Relaxed structures: NiPdPt6Ge4

In NiPdPt6Ge4, every Ni atom was replaced by Co or Ru. Each began in the structure of NiPdPt6Ge4, and the atoms and the lattice relaxed within its symmetry.

NiPdPt6Ge4 (Pm), relaxed in PBEsol (our DFT code):
{"group": "Pm", "cell": {"a": 6.668, "b": 3.361, "c": 8.018, "beta": 91.4}, "sites": [["Ge", "1a", 0.2908, 0, 0.3603], ["Ge", "1a", 0.793, 0, 0.6403], ["Ge", "1b", 0.2925, 0.5, 0.8683], ["Ge", "1b", 0.7844, 0.5, 0.137], ["Ni", "1a", 0.0028, 0, 0.8945], ["Pd", "1a", 0.4883, 0, 0.0933], ["Pt", "1a", 0.4211, 0, 0.6477], ["Pt", "1a", 0.9233, 0, 0.3559], ["Pt", "1b", 0.0752, 0.5, 0.6187], ["Pt", "1b", 0.1462, 0.5, 0.1401], ["Pt", "1b", 0.5786, 0.5, 0.3924], ["Pt", "1b", 0.6689, 0.5, 0.8516]]}

NiPdPt6Ge4 (Pm), relaxed in optPBE-vdW (VASP):
{"group": "Pm", "cell": {"a": 6.704, "b": 3.514, "c": 8.102, "beta": 91.36}, "sites": [["Ge", "1a", 0.2905, 0, 0.3584], ["Ge", "1a", 0.7951, 0, 0.6441], ["Ge", "1b", 0.2934, 0.5, 0.8662], ["Ge", "1b", 0.7826, 0.5, 0.14], ["Ni", "1a", 0.0127, 0, 0.8952], ["Pd", "1a", 0.4899, 0, 0.09], ["Pt", "1a", 0.4199, 0, 0.6483], ["Pt", "1a", 0.9195, 0, 0.3557], ["Pt", "1b", 0.071, 0.5, 0.6181], ["Pt", "1b", 0.1469, 0.5, 0.1407], ["Pt", "1b", 0.5718, 0.5, 0.3918], ["Pt", "1b", 0.6719, 0.5, 0.8515]]}

CoPdPt6Ge4 (Pm), relaxed in optPBE-vdW (VASP):
{"group": "Pm", "cell": {"a": 6.246, "b": 3.905, "c": 7.748, "beta": 91.64}, "sites": [["Co", "1a", 0.0151, 0, 0.9243], ["Ge", "1a", 0.1931, 0, 0.6458], ["Ge", "1a", 0.697, 0, 0.3668], ["Ge", "1b", 0.2044, 0.5, 0.1232], ["Ge", "1b", 0.7373, 0.5, 0.8665], ["Pd", "1a", 0.4853, 0, 0.078], ["Pt", "1a", 0.1008, 0, 0.3334], ["Pt", "1a", 0.6047, 0, 0.6779], ["Pt", "1b", 0.3245, 0.5, 0.8251], ["Pt", "1b", 0.4312, 0.5, 0.4007], ["Pt", "1b", 0.8163, 0.5, 0.1727], ["Pt", "1b", 0.9251, 0.5, 0.5856]]}

RuPdPt6Ge4 (Pm), relaxed in optPBE-vdW (VASP):
{"group": "Pm", "cell": {"a": 6.173, "b": 3.978, "c": 7.759, "beta": 91.82}, "sites": [["Ge", "1a", 0.1985, 0, 0.6424], ["Ge", "1a", 0.6894, 0, 0.367], ["Ge", "1b", 0.2013, 0.5, 0.1201], ["Ge", "1b", 0.7432, 0.5, 0.869], ["Pd", "1a", 0.4824, 0, 0.0751], ["Pt", "1a", 0.0975, 0, 0.332], ["Pt", "1a", 0.6132, 0, 0.6789], ["Pt", "1b", 0.3346, 0.5, 0.8193], ["Pt", "1b", 0.4238, 0.5, 0.4019], ["Pt", "1b", 0.8055, 0.5, 0.1815], ["Pt", "1b", 0.9294, 0.5, 0.5833], ["Ru", "1a", 0.016, 0, 0.9297]]}
